Relaxed structures: Zr3TiSe2Te6

In Zr3TiSe2Te6, every Ti atom was replaced by Mo, Sn or Hf. Each began in the structure of Zr3TiSe2Te6, and the atoms and the lattice relaxed within its symmetry.

Zr3TiSe2Te6 (P2/m), relaxed in r2SCAN+rVV10 (VASP):
{"group": "P2/m", "cell": {"a": 9.452, "b": 3.892, "c": 9.507, "beta": 90.73}, "sites": [["Se", "2m", 0.0476, 0, 0.7187], ["Te", "2m", 0.4663, 0, 0.7905], ["Te", "2n", 0.2202, 0.5, 0.0517], ["Te", "2n", 0.2915, 0.5, 0.4488], ["Ti", "1g", 0.5, 0, 0.5], ["Zr", "1a", 0, 0, 0], ["Zr", "2n", 0.241, 0.5, 0.7453]]}

Zr3TiSe2Te6 (P2/m), relaxed in rev-vdW-DF2 (VASP):
{"group": "P2/m", "cell": {"a": 9.361, "b": 3.834, "c": 9.366, "beta": 91.07}, "sites": [["Se", "2m", 0.287, 0, 0.9582], ["Te", "2m", 0.2049, 0, 0.5307], ["Te", "2n", 0.0567, 0.5, 0.2243], ["Te", "2n", 0.4447, 0.5, 0.2877], ["Ti", "1g", 0.5, 0, 0.5], ["Zr", "1a", 0, 0, 0], ["Zr", "2n", 0.2538, 0.5, 0.7603]]}

Zr3MoSe2Te6 (P2/m), unstable to distortion according to a learned potential, relaxed in rev-vdW-DF2 (VASP):
{"group": "P2/m", "cell": {"a": 9.324, "b": 3.751, "c": 9.388, "beta": 91.32}, "sites": [["Mo", "1g", 0.5, 0, 0.5], ["Se", "2m", 0.0476, 0, 0.2878], ["Te", "2m", 0.4763, 0, 0.2034], ["Te", "2n", 0.2249, 0.5, 0.9476], ["Te", "2n", 0.2863, 0.5, 0.5624], ["Zr", "1a", 0, 0, 0], ["Zr", "2n", 0.2514, 0.5, 0.2633]]}

Zr3SnSe2Te6 (P2/m), relaxed in rev-vdW-DF2 (VASP):
{"group": "P2/m", "cell": {"a": 9.568, "b": 3.87, "c": 9.652, "beta": 94.3}, "sites": [["Se", "2m", 0.0406, 0, 0.7243], ["Sn", "1g", 0.5, 0, 0.5], ["Te", "2m", 0.4597, 0, 0.8118], ["Te", "2n", 0.2199, 0.5, 0.0659], ["Te", "2n", 0.2638, 0.5, 0.4639], ["Zr", "1a", 0, 0, 0], ["Zr", "2n", 0.2337, 0.5, 0.7659]]}

Zr3HfSe2Te6 (P2/m), relaxed in rev-vdW-DF2 (VASP):
{"group": "P2/m", "cell": {"a": 9.381, "b": 3.889, "c": 9.475, "beta": 91.14}, "sites": [["Hf", "1g", 0.5, 0, 0.5], ["Se", "2m", 0.0445, 0, 0.7176], ["Te", "2m", 0.468, 0, 0.8006], ["Te", "2n", 0.2222, 0.5, 0.0571], ["Te", "2n", 0.2772, 0.5, 0.4486], ["Zr", "1a", 0, 0, 0], ["Zr", "2n", 0.2396, 0.5, 0.7513]]}
